Relaxed structures: LaRhAs

The amount of Si in LaRhAs was varied, by putting it in place of one As atom in cells of 30 and 12 atoms. In each cell the atoms and the lattice relaxed.

LaRhAs (I41md), relaxed in r2SCAN (VASP):
{"group": "I4_1md", "cell": {"a": 4.199, "c": 14.982}, "sites": [["As", "4a", 0, 0, 0.5003], ["La", "4a", 0, 0, 0.0806], ["Rh", "4a", 0, 0, 0.6651]]}

LaRhAs (I41md), relaxed in PBEsol (VASP):
{"group": "I4_1md", "cell": {"a": 4.155, "c": 14.864}, "sites": [["As", "4a", 0, 0, 0.5003], ["La", "4a", 0, 0, 0.0807], ["Rh", "4a", 0, 0, 0.6649]]}

Si substituting for As in LaRhAs (I41md), 10% Si, relaxed in r2SCAN (VASP):
30
Lattice="-4.2343 -8.3804 0 8.4677 -4.1896 0 6.351 2.0954 7.4392" pbc="T T T"
As -2.107 -6.27 0.015
As 2.106 -2.11 0.015
Rh 2.111 -8.495 1.185
Rh 6.357 -4.075 1.185
Rh -2.117 -8.38 1.271
Rh 6.389 -8.341 1.28
Rh 2.078 -4.229 1.28
La 4.264 -10.464 2.536
La -0.007 -6.275 2.535
La 4.234 -6.285 2.546
La 8.474 -6.295 2.535
La 4.204 -2.105 2.536
As 2.097 -8.389 3.681
As 6.37 -4.18 3.681
As 10.585 -4.19 3.723
As 6.364 -8.39 3.763
As 2.103 -4.18 3.763
Rh 4.208 -8.39 4.963
Rh 4.259 -4.18 4.963
Rh 8.467 -4.166 4.97
Rh 4.234 -0.024 4.97
Rh 8.467 -8.38 5.105
La 2.165 -6.301 6.208
La 6.302 -6.269 6.208
La 10.632 -6.27 6.236
La 6.351 -2.095 6.234
La 10.537 -2.109 6.236
Si 8.467 -8.38 7.421
As 8.479 -4.236 7.436
As 12.69 -4.143 7.436

Si substituting for As in LaRhAs (I41md), 10% Si, relaxed in PBEsol (VASP):
30
Lattice="-4.1887 -8.2916 0 8.3765 -4.1453 0 6.2826 2.0732 7.3784" pbc="T T T"
As -2.085 -6.205 0.009
As 2.085 -2.087 0.009
Rh 2.081 -8.387 1.189
Rh 6.295 -4.05 1.189
Rh -2.095 -8.291 1.262
Rh 6.327 -8.261 1.276
Rh 2.05 -4.175 1.276
La 4.214 -10.357 2.508
La -0.005 -6.213 2.511
La 4.188 -6.218 2.518
La 8.382 -6.223 2.511
La 4.162 -2.08 2.508
As 2.081 -8.298 3.655
As 6.293 -8.299 3.728
As 2.084 -4.138 3.728
As 6.295 -4.139 3.655
As 10.471 -4.145 3.696
Rh 4.168 -8.307 4.927
Rh 4.208 -4.13 4.927
Rh 8.372 -4.119 4.931
Rh 4.193 -0.026 4.931
Rh 8.376 -8.291 5.043
La 2.132 -6.232 6.16
La 6.244 -6.205 6.16
La 10.509 -6.205 6.188
La 6.282 -2.073 6.178
La 10.433 -2.086 6.188
Si 8.376 -8.291 7.362
As 8.391 -4.181 7.375
As 12.551 -4.109 7.375

Si substituting for As in LaRhAs (I41md), 25% Si, relaxed in r2SCAN (VASP):
12
Lattice="4.2767 4.1831 0 4.2798 -4.1862 0 -2.1383 -2.0915 -7.368" pbc="T T T"
Si 4.278 -0.002 -7.332
Rh 0.046 -2.17 -6.181
Rh 4.234 -2.016 -6.181
La 2.129 -4.227 -4.821
La 2.151 0.041 -4.821
As 0.053 -2.114 -3.676
As 4.226 -2.072 -3.676
Rh 2.138 2.092 -2.538
Rh 2.14 -2.093 -2.275
La 0 0 -1.224
La 4.278 -0.002 -1.218
As 2.138 2.092 -0.025

Si substituting for As in LaRhAs (I41md), 25% Si, relaxed in PBEsol (VASP):
12
Lattice="4.2226 4.1426 0 4.2227 -4.1426 0 -2.1113 -2.0713 -7.3124" pbc="T T T"
Si 4.223 0 -7.279
Rh 0.053 -2.131 -6.12
Rh 4.17 -2.011 -6.12
La 2.106 -4.18 -4.799
La 2.117 0.037 -4.799
As 0.042 -2.098 -3.648
As 4.18 -2.045 -3.648
Rh 2.111 2.071 -2.495
Rh 2.111 -2.071 -2.284
La 0 0 -1.214
La 4.223 0 -1.204
As 2.111 2.071 -0.026
